Relaxed structures: Ni2Cu3Al3

One point defect at a time was put into Ni2Cu3Al3: Al-on-Ni antisite; Cu vacancy; C interstitial. The perfect cell has 24 atoms. Its lattice was held, and the atoms relaxed.

Ni2Cu3Al3 (P-62m), relaxed in PBEsol:
{"group": "P-62m", "cell": {"a": 6.471, "c": 2.703}, "sites": [["Al", "3g", 0, 0.6003, 0.5], ["Cu", "3f", 0, 0.2267, 0], ["Ni", "2c", "1/3", "2/3", 0]]}

Ni2Cu3Al3 (P-62m), relaxed in r2SCAN+rVV10:
{"group": "P-62m", "cell": {"a": 6.477, "c": 2.688}, "sites": [["Al", "3g", 0, 0.5998, 0.5], ["Cu", "3f", 0, 0.2269, 0], ["Ni", "2c", "1/3", "2/3", 0]]}

A neutral Al-on-Ni antisite in Ni2Cu3Al3 (P-62m), 24-atom cell, relaxed in r2SCAN:
{"group": "P-6", "cell": {"a": 6.493, "c": 8.092}, "sites": [["Al", "1e", "2/3", "1/3", 0], ["Al", "3k", 0.4171, 0.0185, 0.5], ["Al", "6l", 0.0259, 0.3985, 0.1729], ["Cu", "3j", 0.2368, 0.2271, 0], ["Cu", "6l", 0.2316, 0.2272, 0.3398], ["Ni", "1c", "1/3", "2/3", 0], ["Ni", "2h", "1/3", "2/3", 0.3472], ["Ni", "2i", "2/3", "1/3", 0.3061]]}

A neutral Al-on-Ni antisite in Ni2Cu3Al3 (P-62m), 24-atom cell, relaxed in PBEsol:
{"group": "P-6", "cell": {"a": 6.471, "c": 8.109}, "sites": [["Al", "1e", "2/3", "1/3", 0], ["Al", "3k", 0.4176, 0.019, 0.5], ["Al", "6l", 0.0262, 0.3968, 0.173], ["Cu", "3j", 0.2364, 0.2267, 0], ["Cu", "6l", 0.2315, 0.2268, 0.3404], ["Ni", "1c", "1/3", "2/3", 0], ["Ni", "2h", "1/3", "2/3", 0.3475], ["Ni", "2i", "2/3", "1/3", 0.3056]]}

A neutral Al-on-Ni antisite in Ni2Cu3Al3 (P-62m), 24-atom cell, relaxed in r2SCAN+rVV10:
{"group": "P-6", "cell": {"a": 6.477, "c": 8.065}, "sites": [["Al", "1e", "2/3", "1/3", 0], ["Al", "3k", 0.4166, 0.0182, 0.5], ["Al", "6l", 0.0257, 0.3982, 0.1729], ["Cu", "3j", 0.2366, 0.2269, 0], ["Cu", "6l", 0.2314, 0.2271, 0.3397], ["Ni", "1c", "1/3", "2/3", 0], ["Ni", "2h", "1/3", "2/3", 0.347], ["Ni", "2i", "2/3", "1/3", 0.3067]]}

A neutral Cu vacancy in Ni2Cu3Al3 (P-62m), 24-atom cell, relaxed in r2SCAN:
{"group": "Amm2", "cell": {"a": 8.092, "b": 11.247, "c": 6.493}, "sites": [["Al", "2b", 0.5, 0, 0.606], ["Al", "4c", 0.1632, 0, 0.5906], ["Al", "4e", 0.5, 0.2034, 0.2018], ["Al", "8f", 0.1669, 0.1934, 0.2005], ["Cu", "4c", 0.3411, 0, 0.2276], ["Cu", "4d", 0, 0.1135, 0.8836], ["Cu", "8f", 0.3277, 0.1126, 0.8872], ["Ni", "4d", 0, 0.1732, 0.5044], ["Ni", "8f", 0.3319, 0.1657, 0.5001]]}

A neutral Cu vacancy in Ni2Cu3Al3 (P-62m), 24-atom cell, relaxed in PBEsol:
{"group": "Amm2", "cell": {"a": 8.109, "b": 11.208, "c": 6.471}, "sites": [["Al", "2b", 0.5, 0, 0.6063], ["Al", "4c", 0.163, 0, 0.5896], ["Al", "4e", 0.5, 0.203, 0.2019], ["Al", "8f", 0.1664, 0.1918, 0.2001], ["Cu", "4c", 0.3414, 0, 0.2274], ["Cu", "4d", 0, 0.1128, 0.8838], ["Cu", "8f", 0.3277, 0.1124, 0.8869], ["Ni", "4d", 0, 0.1738, 0.5053], ["Ni", "8f", 0.3317, 0.1662, 0.5007]]}

A neutral Cu vacancy in Ni2Cu3Al3 (P-62m), 24-atom cell, relaxed in r2SCAN+rVV10:
{"group": "Amm2", "cell": {"a": 8.065, "b": 11.219, "c": 6.477}, "sites": [["Al", "2b", 0.5, 0, 0.606], ["Al", "4c", 0.1632, 0, 0.5902], ["Al", "4e", 0.5, 0.2031, 0.2018], ["Al", "8f", 0.1667, 0.1926, 0.2003], ["Cu", "4c", 0.3412, 0, 0.2277], ["Cu", "4d", 0, 0.1132, 0.8836], ["Cu", "8f", 0.3279, 0.1125, 0.8871], ["Ni", "4d", 0, 0.1734, 0.5048], ["Ni", "8f", 0.3318, 0.166, 0.5004]]}

A neutral C interstitial in Ni2Cu3Al3 (P-62m), 24-atom cell, relaxed in r2SCAN:
{"group": "P-62m", "cell": {"a": 6.493, "c": 8.092}, "sites": [["Al", "3f", 0, 0.3823, 0], ["Al", "6i", 0, 0.4059, 0.3334], ["C", "1a", 0, 0, 0], ["Cu", "3g", 0, 0.7715, 0.5], ["Cu", "6i", 0, 0.7663, 0.1769], ["Ni", "2d", "1/3", "2/3", 0.5], ["Ni", "4h", "1/3", "2/3", 0.1644]]}

A neutral C interstitial in Ni2Cu3Al3 (P-62m), 24-atom cell, relaxed in PBEsol:
{"group": "P-62m", "cell": {"a": 6.471, "c": 8.109}, "sites": [["Al", "3f", 0, 0.3846, 0], ["Al", "6i", 0, 0.4051, 0.3335], ["C", "1a", 0, 0, 0], ["Cu", "3g", 0, 0.7718, 0.5], ["Cu", "6i", 0, 0.7674, 0.1755], ["Ni", "2d", "1/3", "2/3", 0.5], ["Ni", "4h", "1/3", "2/3", 0.1649]]}

A neutral C interstitial in Ni2Cu3Al3 (P-62m), 24-atom cell, relaxed in r2SCAN+rVV10:
{"group": "P-62m", "cell": {"a": 6.477, "c": 8.065}, "sites": [["Al", "3f", 0, 0.382, 0], ["Al", "6i", 0, 0.4055, 0.3334], ["C", "1a", 0, 0, 0], ["Cu", "3g", 0, 0.7717, 0.5], ["Cu", "6i", 0, 0.7663, 0.1774], ["Ni", "2d", "1/3", "2/3", 0.5], ["Ni", "4h", "1/3", "2/3", 0.1644]]}
